Relaxed structures: AgGaSe2

A uniaxial stress strained AgGaSe2 along [110]. Positive strain is tensile. Indices refer to the conventional cell of the ordered crystal (P-4m2). On the cubic axes of the simpler crystal in which Ga and Ag aren't told apart, [110] is of the type <100>. The atoms and the rest of the lattice relaxed, so that the only stress is the imposed one.

AgGaSe2 (P-4m2), relaxed in WC (GPAW):
{"group": "P-4m2", "cell": {"a": 3.977, "c": 6.198}, "sites": [["Ag", "1a", 0, 0, 0], ["Ga", "1c", 0.5, 0.5, 0.5], ["Se", "2g", 0, 0.5, 0.2683]]}

AgGaSe2 (P-4m2), relaxed in LAK (VASP):
{"group": "P-4m2", "cell": {"a": 4.009, "c": 6.53}, "sites": [["Ag", "1a", 0, 0, 0], ["Ga", "1c", 0.5, 0.5, 0.5], ["Se", "2g", 0, 0.5, 0.2799]]}

AgGaSe2 (P-4m2), relaxed in MS0 (VASP):
{"group": "P-4m2", "cell": {"a": 3.969, "c": 6.306}, "sites": [["Ag", "1a", 0, 0, 0], ["Ga", "1c", 0.5, 0.5, 0.5], ["Se", "2g", 0, 0.5, 0.2724]]}

AgGaSe2 (P-4m2), +0.8% uniaxial strain along [110], relaxed in r2SCAN (VASP):
{"group": "C222", "cell": {"a": 5.564, "b": 5.635, "c": 6.339}, "sites": [["Ag", "2a", 0, 0, 0], ["Ga", "2c", 0, 0.5, 0.5], ["Se", "4k", 0.25, 0.25, 0.7249]]}

AgGaSe2 (P-4m2), +0.8% uniaxial strain along [110], relaxed in LAK (VASP):
{"group": "C222", "cell": {"a": 5.638, "b": 5.716, "c": 6.524}, "sites": [["Ag", "2a", 0, 0, 0], ["Ga", "2c", 0, 0.5, 0.5], ["Se", "4k", 0.25, 0.25, 0.7201]]}

AgGaSe2 (P-4m2), +1.6% uniaxial strain along [110], relaxed in r2SCAN (VASP):
{"group": "C222", "cell": {"a": 5.538, "b": 5.68, "c": 6.328}, "sites": [["Ag", "2a", 0, 0, 0], ["Ga", "2c", 0, 0.5, 0.5], ["Se", "4k", 0.25, 0.25, 0.725]]}

AgGaSe2 (P-4m2), +1.6% uniaxial strain along [110], relaxed in PBEsol (VASP):
{"group": "C222", "cell": {"a": 5.561, "b": 5.696, "c": 6.157}, "sites": [["Ag", "2a", 0, 0, 0], ["Ga", "2c", 0, 0.5, 0.5], ["Se", "4k", 0.25, 0.25, 0.731]]}

AgGaSe2 (P-4m2), +1.6% uniaxial strain along [110], relaxed in LAK (VASP):
{"group": "C222", "cell": {"a": 5.607, "b": 5.761, "c": 6.519}, "sites": [["Ag", "2a", 0, 0, 0], ["Ga", "2c", 0, 0.5, 0.5], ["Se", "4k", 0.25, 0.25, 0.7201]]}

AgGaSe2 (P-4m2), +1.6% uniaxial strain along [110], relaxed in MS0 (VASP):
{"group": "C222", "cell": {"a": 5.572, "b": 5.704, "c": 6.259}, "sites": [["Ag", "2a", 0, 0, 0], ["Ga", "2c", 0, 0.5, 0.5], ["Se", "4k", 0.25, 0.25, 0.7281]]}

AgGaSe2 (P-4m2), +2.4% uniaxial strain along [110], relaxed in r2SCAN (VASP):
{"group": "C222", "cell": {"a": 5.511, "b": 5.725, "c": 6.317}, "sites": [["Ag", "2a", 0, 0, 0], ["Ga", "2c", 0, 0.5, 0.5], ["Se", "4k", 0.25, 0.25, 0.7251]]}

AgGaSe2 (P-4m2), +2.4% uniaxial strain along [110], relaxed in PBEsol (VASP):
{"group": "C222", "cell": {"a": 5.54, "b": 5.741, "c": 6.142}, "sites": [["Ag", "2a", 0, 0, 0], ["Ga", "2c", 0, 0.5, 0.5], ["Se", "4k", 0.25, 0.25, 0.7312]]}

AgGaSe2 (P-4m2), +2.4% uniaxial strain along [110], relaxed in WC (GPAW):
{"group": "C222", "cell": {"a": 5.556, "b": 5.761, "c": 6.152}, "sites": [["Ag", "2a", 0, 0, 0], ["Ga", "2c", 0, 0.5, 0.5], ["Se", "4k", 0.25, 0.25, 0.732]]}

AgGaSe2 (P-4m2), +2.4% uniaxial strain along [110], relaxed in LAK (VASP):
{"group": "C222", "cell": {"a": 5.579, "b": 5.806, "c": 6.513}, "sites": [["Ag", "2a", 0, 0, 0], ["Ga", "2c", 0, 0.5, 0.5], ["Se", "4k", 0.25, 0.25, 0.7201]]}

AgGaSe2 (P-4m2), +2.4% uniaxial strain along [110], relaxed in MS0 (VASP):
{"group": "C222", "cell": {"a": 5.549, "b": 5.749, "c": 6.241}, "sites": [["Ag", "2a", 0, 0, 0], ["Ga", "2c", 0, 0.5, 0.5], ["Se", "4k", 0.25, 0.25, 0.7282]]}

AgGaSe2 (P-4m2), +2.4% uniaxial strain along [110], other dimensions held, relaxed in r2SCAN (VASP):
{"group": "C222", "cell": {"a": 5.591, "b": 5.725, "c": 6.351}, "sites": [["Ag", "2a", 0, 0, 0], ["Ga", "2c", 0, 0.5, 0.5], ["Se", "4k", 0.25, 0.25, 0.7245]]}

AgGaSe2 (P-4m2), +2.4% uniaxial strain along [110], other dimensions held, relaxed in PBEsol (VASP):
{"group": "C222", "cell": {"a": 5.607, "b": 5.741, "c": 6.188}, "sites": [["Ag", "2a", 0, 0, 0], ["Ga", "2c", 0, 0.5, 0.5], ["Se", "4k", 0.25, 0.25, 0.7308]]}

AgGaSe2 (P-4m2), +2.4% uniaxial strain along [110], other dimensions held, relaxed in LAK (VASP):
{"group": "C222", "cell": {"a": 5.67, "b": 5.806, "c": 6.528}, "sites": [["Ag", "2a", 0, 0, 0], ["Ga", "2c", 0, 0.5, 0.5], ["Se", "4k", 0.25, 0.25, 0.7196]]}

AgGaSe2 (P-4m2), +2.4% uniaxial strain along [110], other dimensions held, relaxed in MS0 (VASP):
{"group": "C222", "cell": {"a": 5.614, "b": 5.749, "c": 6.304}, "sites": [["Ag", "2a", 0, 0, 0], ["Ga", "2c", 0, 0.5, 0.5], ["Se", "4k", 0.25, 0.25, 0.7273]]}
